Relaxed structures: HfSnS2Se2

In HfSnS2Se2, one Sn atom in 5 was replaced by Al or Sb. All runs used one cell of 30 atoms, in which the atoms and the lattice relaxed.

HfSnS2Se2 (C2), relaxed in PBE (VASP):
{"group": "C2", "cell": {"a": 8.682, "b": 10.489, "c": 6.076, "beta": 134.06}, "sites": [["Hf", "2a", 0, 0.9955, 0], ["S", "4c", 0.2201, 0.8803, 0.4739], ["Se", "4c", 0.2498, 0.6223, 0.9998], ["Sn", "2b", 0, 0.7495, 0.5]]}

Al substituting for Sn in HfSnS2Se2 (C2), 1 in 5, spin-polarized, relaxed in PBE (VASP):
{"group": "C2", "cell": {"a": 18.986, "b": 10.602, "c": 13.619, "beta": 134.08}, "sites": [["Al", "2b", 0, 0.1822, 0.5], ["Hf", "2a", 0, 0.3963, 0], ["Hf", "4c", 0.0977, 0.8947, 0.7855], ["Hf", "4c", 0.1998, 0.3982, 0.6044], ["S", "4c", 0.0349, 0.7914, 0.8679], ["S", "4c", 0.0538, 0.2789, 0.9114], ["S", "4c", 0.1329, 0.2889, 0.6757], ["S", "4c", 0.1638, 0.7639, 0.7233], ["S", "4c", 0.248, 0.2733, 0.5122], ["Se", "4c", 0.0471, 0.0097, 0.4372], ["Se", "4c", 0.052, 0.5266, 0.4041], ["Se", "4c", 0.1436, 0.0131, 0.191], ["Se", "4c", 0.1491, 0.5261, 0.1939], ["Se", "4c", 0.2436, 0.0256, 0.981], ["Sn", "4c", 0.1044, 0.6529, 0.3045], ["Sn", "4c", 0.1923, 0.1423, 0.0878]]}

Sb substituting for Sn in HfSnS2Se2 (C2), 1 in 5, spin-polarized, relaxed in PBE (VASP):
{"group": "C2", "cell": {"a": 19.344, "b": 10.529, "c": 13.645, "beta": 133.75}, "sites": [["Hf", "2a", 0, 0.8045, 0], ["Hf", "4c", 0.1012, 0.3015, 0.3989], ["Hf", "4c", 0.2038, 0.8069, 0.8042], ["S", "4c", 0.0369, 0.417, 0.6828], ["S", "4c", 0.0637, 0.9187, 0.7206], ["S", "4c", 0.1384, 0.9185, 0.0805], ["S", "4c", 0.1589, 0.4252, 0.1144], ["S", "4c", 0.2379, 0.4189, 0.4781], ["Sb", "2b", 0, 0.5506, 0.5], ["Se", "4c", 0.0503, 0.6797, 0.2007], ["Se", "4c", 0.0515, 0.1728, 0.2005], ["Se", "4c", 0.1509, 0.1778, 0.5997], ["Se", "4c", 0.1556, 0.6799, 0.6066], ["Se", "4c", 0.2469, 0.1796, 0.9971], ["Sn", "4c", 0.0991, 0.0492, 0.8993], ["Sn", "4c", 0.1987, 0.5517, 0.2979]]}
